Relaxed structures: TaMo4N5

One point defect at a time was put into TaMo4N5: N vacancy (site 2 of 5); Mo vacancy (site 4 of 4); N interstitial. The perfect cell has 50 atoms. Its lattice was held, and the atoms relaxed.

TaMo4N5 (Amm2), relaxed in r2SCAN:
{"group": "Amm2", "cell": {"a": 2.851, "b": 2.878, "c": 24.906}, "sites": [["Mo", "2a", 0, 0, 0.2011], ["Mo", "2a", 0, 0, 0.3991], ["Mo", "2a", 0, 0, 0.8006], ["Mo", "2a", 0, 0, 0.9981], ["N", "2b", 0.5, 0, 0.0675], ["N", "2b", 0.5, 0, 0.2671], ["N", "2b", 0.5, 0, 0.4658], ["N", "2b", 0.5, 0, 0.6671], ["N", "2b", 0.5, 0, 0.8664], ["Ta", "2a", 0, 0, 0.6006]]}

TaMo4N5 (Amm2), relaxed in PBEsol:
{"group": "Amm2", "cell": {"a": 2.835, "b": 2.862, "c": 24.768}, "sites": [["Mo", "2a", 0, 0, 0.2013], ["Mo", "2a", 0, 0, 0.3993], ["Mo", "2a", 0, 0, 0.8005], ["Mo", "2a", 0, 0, 0.998], ["N", "2b", 0.5, 0, 0.0671], ["N", "2b", 0.5, 0, 0.2672], ["N", "2b", 0.5, 0, 0.4657], ["N", "2b", 0.5, 0, 0.6674], ["N", "2b", 0.5, 0, 0.8665], ["Ta", "2a", 0, 0, 0.6005]]}

A neutral N vacancy (site 2 of 5) in TaMo4N5 (Amm2), 50-atom cell, relaxed in r2SCAN:
49
Lattice="5.7021 2.8782 0 2.851 -5.7564 0 -2.851 -1.4391 -12.4528" pbc="T T T"
Mo -0.002 -4.314 -12.388
Mo 2.853 -4.321 -12.388
Mo 0 -1.439 -12.405
Mo 2.848 -1.435 -12.409
Mo 2.854 1.435 -12.409
N 1.438 -5.756 -11.57
N -1.439 -2.893 -11.602
N 1.413 -2.878 -11.57
N 4.277 -2.878 -11.608
N 1.439 0.015 -11.602
Mo 2.839 -5.753 -9.944
Mo 0.012 -2.882 -9.944
Mo 2.848 -2.873 -9.948
Mo 5.705 -2.884 -9.948
Mo 2.851 0 -9.941
N 4.193 -4.315 -9.117
N 1.445 -1.459 -9.129
N -1.445 -1.419 -9.129
N 4.36 -1.441 -9.117
Mo 0.007 -4.311 -7.477
Mo 2.844 -4.324 -7.477
Mo 5.693 -4.304 -7.488
Mo 2.86 -1.452 -7.488
Mo 0 -1.439 -7.482
N 1.422 -5.734 -6.675
N 1.429 -2.901 -6.675
N 4.277 -2.878 -6.662
N 1.431 -0.017 -6.664
N 4.271 0.017 -6.664
Mo 0.003 -2.875 -5.016
Mo 2.853 -2.875 -5.014
Mo 5.7 -2.881 -5.014
Mo -0.003 -0.004 -5.016
Mo 2.851 0 -5.014
N 1.426 -4.317 -4.162
N 4.273 -4.315 -4.166
N 1.431 -1.436 -4.166
N 4.28 -1.442 -4.166
N 4.271 1.436 -4.166
Ta 2.851 -4.318 -2.502
Ta 5.701 -4.317 -2.502
Ta 0 -1.439 -2.506
Ta 2.852 -1.439 -2.502
Ta 5.702 -1.439 -2.502
N 1.427 -2.876 -1.677
N 4.277 -2.878 -1.668
N 7.126 -2.88 -1.677
N 1.424 0.001 -1.675
N 4.278 -0.001 -1.675

A neutral N vacancy (site 2 of 5) in TaMo4N5 (Amm2), 50-atom cell, relaxed in PBEsol:
49
Lattice="5.6691 2.8622 0 2.8345 -5.7245 0 -2.8345 -1.4311 -12.3841" pbc="T T T"
Mo -0.002 -4.29 -12.32
Mo 2.836 -4.296 -12.32
Mo 0 -1.431 -12.336
Mo 2.832 -1.428 -12.339
Mo 2.837 1.428 -12.339
N 1.428 -5.722 -11.504
N -1.429 -2.873 -11.536
N 1.407 -2.865 -11.504
N 4.252 -2.862 -11.541
N 1.429 0.011 -11.536
Mo 2.829 -5.726 -9.893
Mo 0.005 -2.861 -9.893
Mo 2.835 -2.854 -9.896
Mo 5.668 -2.87 -9.896
Mo 2.835 0 -9.888
N 4.17 -4.291 -9.07
N 1.434 -1.451 -9.08
N -1.434 -1.411 -9.08
N 4.333 -1.434 -9.07
Mo 0.004 -4.287 -7.434
Mo 2.831 -4.299 -7.434
Mo 5.66 -4.282 -7.445
Mo 0 -1.431 -7.442
Mo 2.843 -1.442 -7.445
N 1.415 -5.703 -6.642
N 1.419 -2.884 -6.642
N 4.252 -2.862 -6.627
N 1.423 -0.014 -6.63
N 4.246 0.014 -6.63
Mo 0.003 -2.859 -4.991
Mo 2.836 -2.86 -4.99
Mo 5.668 -2.864 -4.99
Mo -0.003 -0.003 -4.991
Mo 2.835 0 -4.989
N 1.417 -4.293 -4.145
N 4.248 -4.291 -4.148
N 1.422 -1.428 -4.148
N 4.255 -1.434 -4.148
N 4.248 1.428 -4.148
Ta 2.835 -4.294 -2.486
Ta 0 -1.431 -2.49
Ta 2.835 -1.431 -2.486
Ta 5.669 -1.431 -2.486
Ta 2.834 1.431 -2.486
N 1.419 -2.861 -1.657
N 7.085 -2.864 -1.657
N 1.417 0.001 -1.655
N 4.252 -0.001 -1.655
N 4.252 -2.862 -1.648

A neutral Mo vacancy (site 4 of 4) in TaMo4N5 (Amm2), 50-atom cell, relaxed in r2SCAN:
49
Lattice="5.7021 2.8782 0 2.851 -5.7564 0 -2.851 -1.4391 -12.4528" pbc="T T T"
Mo 0 -4.324 -12.437
Mo 2.852 -4.312 -12.4
Mo -0.001 -1.444 -12.4
Mo 2.851 -1.432 -12.437
Mo 2.851 1.439 -12.431
N 1.416 -5.76 -11.611
N -1.425 -2.883 -11.605
N 1.426 -2.878 -11.582
N 4.276 -2.873 -11.605
N 1.435 0.003 -11.611
Mo 5.702 -2.875 -9.953
Mo 2.851 -0.003 -9.953
Mo -0.002 -2.868 -9.908
Mo 2.853 -2.889 -9.908
Mo 0 0 -9.948
N 1.424 -4.33 -9.118
N 4.286 -4.333 -9.13
N -1.435 -1.424 -9.13
N 1.427 -1.426 -9.118
N 4.277 -1.439 -9.114
Mo 2.843 -4.32 -7.457
Mo 5.698 -1.462 -7.476
Mo 0.008 -1.436 -7.457
Mo 2.855 -1.416 -7.476
Mo 2.851 1.439 -7.496
N 1.34 -5.754 -6.682
N 1.511 -0.002 -6.682
N 1.426 -2.878 -6.633
N 4.254 -2.887 -6.642
N 4.3 0.009 -6.642
Mo -0.01 -2.87 -5.005
Mo 2.861 -2.886 -5.005
Mo 5.768 -2.869 -4.997
Mo 2.785 -0.009 -4.997
N 1.353 -4.288 -4.153
N 4.355 -4.286 -4.16
N 1.498 -1.469 -4.153
N 4.198 1.407 -4.16
N 4.277 -1.439 -4.14
Ta 2.856 -4.323 -2.538
Ta -0.005 -1.433 -2.538
Ta 2.846 -1.45 -2.504
Ta 5.708 -1.428 -2.504
Ta 2.851 1.439 -2.508
N 1.426 -2.878 -1.682
N 4.277 -2.875 -1.671
N 7.141 -2.875 -1.696
N 1.412 -0.003 -1.696
N 4.276 -0.003 -1.671

A neutral Mo vacancy (site 4 of 4) in TaMo4N5 (Amm2), 50-atom cell, relaxed in PBEsol:
49
Lattice="5.6691 2.8622 0 2.8345 -5.7245 0 -2.8345 -1.4311 -12.3841" pbc="T T T"
Mo 0.001 -4.3 -12.365
Mo 2.834 -1.425 -12.365
Mo 2.835 1.431 -12.359
Mo 2.837 -4.289 -12.331
Mo -0.002 -1.435 -12.331
N 1.408 -5.728 -11.545
N -1.414 -2.866 -11.54
N 1.417 -2.862 -11.52
N 4.249 -2.858 -11.54
N 1.427 0.003 -11.545
Mo -0.002 -2.852 -9.86
Mo 2.837 -2.872 -9.86
Mo 5.669 -2.861 -9.898
Mo 0 0 -9.896
Mo 2.835 -0.001 -9.898
N 1.414 -4.305 -9.068
N 4.259 -4.308 -9.08
N -1.425 -1.417 -9.08
N 1.42 -1.419 -9.068
N 4.252 -1.431 -9.064
Mo 2.835 1.431 -7.453
Mo 2.827 -4.301 -7.417
Mo 5.665 -1.451 -7.434
Mo 0.007 -1.424 -7.417
Mo 2.838 -1.412 -7.434
N 1.343 -5.722 -6.642
N 1.417 -2.862 -6.599
N 4.233 -2.874 -6.607
N 1.491 -0.003 -6.642
N 4.271 0.011 -6.607
Mo -0.011 -2.852 -4.977
Mo 2.845 -2.872 -4.977
Mo 5.734 -2.853 -4.974
Mo 2.769 -0.01 -4.974
N 1.352 -4.264 -4.138
N 4.323 -4.263 -4.144
N 1.482 -1.461 -4.138
N 4.252 -1.431 -4.126
N 4.18 1.401 -4.144
Ta 2.839 -4.296 -2.522
Ta -0.005 -1.428 -2.522
Ta 2.83 -1.441 -2.488
Ta 5.674 -1.421 -2.488
Ta 2.835 1.431 -2.492
N 1.417 -2.862 -1.665
N 4.252 -2.86 -1.653
N 7.1 -2.859 -1.68
N 1.403 -0.003 -1.68
N 4.252 -0.003 -1.653

A neutral N interstitial in TaMo4N5 (Amm2), 50-atom cell, relaxed in r2SCAN:
51
Lattice="5.7021 2.8782 0 2.851 -5.7564 0 -2.851 -1.4391 -12.4528" pbc="T T T"
Mo 0.001 -4.317 -12.445
Mo -0.024 -1.458 -12.406
Mo 2.847 -1.462 -12.391
Mo 2.903 1.389 -12.251
Mo 2.769 -4.327 -12.236
N 1.414 -5.77 -11.576
N -1.395 -2.938 -11.6
N 1.378 -2.847 -11.607
N 4.291 -2.83 -11.592
N 1.436 -0.078 -11.473
Mo -0.003 -5.732 -9.955
Mo 2.84 -2.856 -9.975
Mo -0.009 -2.872 -9.931
Mo -0.001 -0.002 -9.91
Mo 2.859 -0.022 -9.924
N 1.405 -4.289 -9.126
N 4.267 -4.293 -9.138
N -1.422 -1.436 -9.121
N 1.411 -1.435 -9.105
N 4.279 -1.429 -9.115
Mo -0.012 -4.287 -7.481
Mo 2.844 -4.293 -7.5
Mo 5.696 -4.3 -7.508
Mo -0.004 -1.424 -7.483
Mo 2.845 -1.416 -7.477
N 1.423 -5.732 -6.683
N 4.268 -2.858 -6.682
N 1.424 -2.849 -6.679
N 1.427 0.025 -6.68
N 4.262 0.025 -6.676
Mo 2.848 -5.716 -5.069
Mo -0.01 -2.837 -5.058
Mo 5.692 -2.845 -5.066
Mo 2.844 -2.827 -5.046
Mo 2.845 0.031 -5.041
N 1.428 -4.223 -4.273
N 4.3 -4.284 -4.221
N 1.408 -1.397 -4.2
N 4.244 -1.397 -4.218
N 4.26 1.444 -4.248
Ta 2.893 -4.2 -2.614
Ta 5.656 -1.322 -2.615
Ta 5.717 -4.276 -2.541
Ta -0.019 -1.383 -2.542
Ta 2.829 -1.387 -2.534
N 7.123 -2.679 -2.259
N 1.417 -2.837 -1.741
N 4.275 -2.82 -1.719
N 1.414 0.046 -1.713
N 4.259 0.005 -1.717
N 7.101 -3.285 -1.056

A neutral N interstitial in TaMo4N5 (Amm2), 50-atom cell, relaxed in PBEsol:
51
Lattice="5.6691 2.8622 0 2.8345 -5.7245 0 -2.8345 -1.4311 -12.3841" pbc="T T T"
Mo -0.003 -4.292 -12.367
Mo 2.83 -1.451 -12.323
Mo -0.019 -1.444 -12.333
Mo 2.756 -4.301 -12.188
Mo 2.89 1.391 -12.198
N 1.407 -5.731 -11.51
N -1.39 -2.915 -11.535
N 1.371 -2.83 -11.54
N 4.263 -2.82 -11.526
N 1.42 -0.07 -11.416
Mo -0.004 -5.702 -9.9
Mo 2.83 -5.722 -9.857
Mo -0.009 -2.855 -9.882
Mo 2.823 -2.841 -9.915
Mo 2.839 -0.018 -9.872
N 1.4 -4.266 -9.075
N 4.243 -4.269 -9.087
N -1.415 -1.427 -9.073
N 1.403 -1.426 -9.059
N 4.255 -1.42 -9.069
Mo 2.828 -4.267 -7.454
Mo 5.663 -4.275 -7.463
Mo -0.011 -4.264 -7.441
Mo -0.005 -1.413 -7.443
Mo 2.828 -1.408 -7.438
N 1.412 -5.7 -6.646
N 1.415 -2.831 -6.646
N 4.245 -2.841 -6.647
N 1.415 0.025 -6.646
N 4.236 0.023 -6.645
Mo 2.831 -5.686 -5.041
Mo -0.01 -2.822 -5.034
Mo 2.829 -2.812 -5.024
Mo 5.66 -2.829 -5.038
Mo 2.829 0.029 -5.018
N 1.419 -4.2 -4.252
N 4.275 -4.262 -4.201
N 1.401 -1.391 -4.18
N 4.221 -1.391 -4.197
N 4.238 1.431 -4.228
Ta 2.878 -4.181 -2.595
Ta 5.622 -1.318 -2.596
Ta 5.682 -4.253 -2.521
Ta -0.017 -1.38 -2.52
Ta 2.813 -1.383 -2.515
N 7.081 -2.673 -2.268
N 1.411 -2.827 -1.716
N 4.253 -2.802 -1.688
N 1.404 0.043 -1.684
N 4.233 0.001 -1.687
N 7.067 -3.27 -1.063
